Crystal record: Pb2ZnO3 (Immm)

Pb2ZnO3 was built from Pb2CuO3 (Immm; itself made from Ba2CuO3 by substitution) by replacing Cu by Zn.

Method
We optimised the atoms and lattice with plane-wave PBE in VASP, keeping the symmetry. We then ran WC (GPAW) on the result.

Computing times, on virtual CPUs of a shared server
Method | k-points | One run
PBE (VASP) | 10×10×10 | not given
WC (GPAW) | 10×10×10 | 12 min on 8 CPUs
One run is the wall time to compute the 6-atom cell from scratch, at fixed geometry with those k-points, plus any analysis of its bands, orbitals and charges, which differs between methods.

A machine-learned potential finds that this structure, once disturbed, distorts and gains at least 129 meV per atom. Spin-orbit coupling is left out of the properties listed below, though the crystal holds Pb.

Properties
Band gap (eV): PBE gives 0.71, WC gives 0.60
Formation energy (eV/atom): PBE gives −0.975
Volume per atom (Å³): PBE gives 16.06
Harmonic-mean electron mass (m_e): PBE gives 0.227
Harmonic-mean hole mass (m_e): PBE gives 0.32

In PBE the gap is indirect; the valence edge is mainly O p and Pb s; the conduction edge is mainly Pb p. The machine-learned potential MACE-MPA-0 has no result, as it relaxes the crystal to another structure.

Structure
The crystal is orthorhombic (Immm). Its primitive cell in extended XYZ format, in Å:
6
Lattice="-3.5776 0 0 0 4.034 0 1.7888 -2.017 -6.6748" pbc="T T T"
O 0 0 0
O 0 2.017 -2.051
O -1.789 0 -4.624
Zn 0 2.017 0
Pb 0 2.017 -4.649
Pb -1.789 0 -2.026

Zn has 4 O at 2.02 to 2.05 Å; Pb has 7 O at 2.60 to 2.70 Å.